Crystal record: NbCu2Ga5 (I4/mmm)

This crystal was modelled from TiMn2Ga5 (I4/mmm) by replacing Mn by Cu, then replacing Ti by Nb.

How was it computed?
Structure relaxed by r2SCAN in the program VASP. Relaxed separately: the machine-learned potential MACE-MPA-0.

Computing times, on virtual CPUs of a shared Intel Xeon server
Method | k-points | One run
r2SCAN (VASP) | 10×10×10 | 3.5 min on 16 CPUs
MACE-MPA-0 | n/a | under 1 s on 1 CPU
One run is the wall time to compute the 8-atom cell from scratch, at fixed geometry with those k-points, plus any analysis of its bands, orbitals and charges, which differs between methods.

The density of states is a broadened average over interpolated bands, and can be 20% or more from the value at the Fermi level itself.

What does the calculation predict?
Formation energy (eV/atom): r2SCAN gives −0.110, MACE-MPA-0 gives −0.147
Volume per atom (Å³): r2SCAN gives 14.62, MACE-MPA-0 gives 14.93
Bulk modulus (GPa): MACE-MPA-0 gives 113
Density of states at E_F (states/eV per atom): r2SCAN gives 0.33

It has no band gap in r2SCAN.

What is known of its stability?
At 0 K, MACE-MPA-0 finds no imaginary vibration in a supercell of 32 atoms.

Where are the atoms?
The crystal is tetragonal (I4/mmm). Its primitive cell in extended XYZ format, in Å:
8
Lattice="0 -3.7712 0 -3.7712 0 0 1.8856 -1.8856 -8.2218" pbc="T T T"
Nb 0 0 0
Cu -1.886 -1.886 -3.958
Cu 0 -3.771 -4.264
Ga -1.886 -1.886 0
Ga -1.886 -3.771 -5.996
Ga 0 -1.886 -2.226
Ga 0 -1.886 -5.996
Ga -1.886 -3.771 -2.226